Relaxed structures: SrCu2S2

One point defect at a time was put into SrCu2S2: S-on-Cu antisite; H interstitial. The perfect cell has 45 atoms. Its lattice was held, and the atoms relaxed.

A neutral S-on-Cu antisite in SrCu2S2 (I4/mmm), 45-atom cell, relaxed in PBEsol:
45
Lattice="5.6039 5.6039 -6.1415 -5.6039 5.6039 -6.1415 -5.6039 5.6039 6.1415" pbc="T T T"
Cu 0.002 9.344 -9.194
Cu -1.883 11.18 -9.219
S -3.751 7.471 -7.747
S -0.005 7.471 -7.732
S -3.726 11.157 -7.694
S -0.026 11.188 -7.731
Sr -1.884 9.394 -6.303
S -4.123 7.471 -4.479
S 0.509 7.471 -4.455
S 3.674 7.471 -4.475
S -3.754 11.202 -4.472
S 0.011 11.191 -4.5
S -3.754 14.948 -4.472
S -1.665 7.471 -4.338
Cu 1.864 3.718 -3.059
Cu -1.87 3.761 -3.067
Cu -3.732 5.652 -3.066
Cu -3.732 9.29 -3.066
Cu -7.487 9.366 -3.077
Cu -5.602 11.202 -3.052
Cu -1.87 11.182 -3.067
Cu -3.743 13.075 -3.058
Cu 0.026 5.562 -3
Cu 0.026 9.381 -3
Cu -7.467 13.075 -3.046
Cu -5.742 7.471 -2.9
Cu 2.004 7.471 -2.768
S -1.86 1.867 -1.63
S -1.878 5.588 -1.625
S -9.33 9.39 -1.552
S -5.63 9.358 -1.59
S -1.878 9.355 -1.625
Sr -7.488 11.152 -0.161
Sr -3.696 3.769 -0.081
Sr -3.696 11.174 -0.081
Sr -0.051 3.743 -0.001
Sr -3.724 7.471 -0.047
Sr -0.03 7.471 -0.018
Sr -0.051 11.199 -0.001
Sr -7.472 7.471 0.122
S -1.874 5.621 1.644
S -1.874 9.321 1.644
S -5.593 9.356 1.641
Cu -3.74 5.621 3.082
Cu -5.608 7.471 3.058

A neutral H interstitial in SrCu2S2 (I4/mmm), 45-atom cell, spin-polarized, relaxed in PBEsol:
{"group": "I4mm", "cell": {"a": 11.208, "c": 12.283}, "sites": [["Cu", "4b", 0, 0.5, 0.2509], ["Cu", "8d", 0, 0.1601, 0.2431], ["Cu", "8d", 0, 0.1688, 0.7515], ["Cu", "16e", 0.1664, 0.3331, 0.2499], ["H", "2a", 0, 0, 0.1937], ["S", "2a", 0, 0, 0.388], ["S", "2a", 0, 0, 0.6392], ["S", "8c", 0.1673, 0.1673, 0.8684], ["S", "8c", 0.1705, 0.1705, 0.1291], ["S", "8d", 0, 0.33, 0.3648], ["S", "8d", 0, 0.3339, 0.631], ["Sr", "2a", 0, 0, 0.9969], ["Sr", "8c", 0.1662, 0.1662, 0.5026], ["Sr", "8d", 0, 0.3339, 0.9976]]}
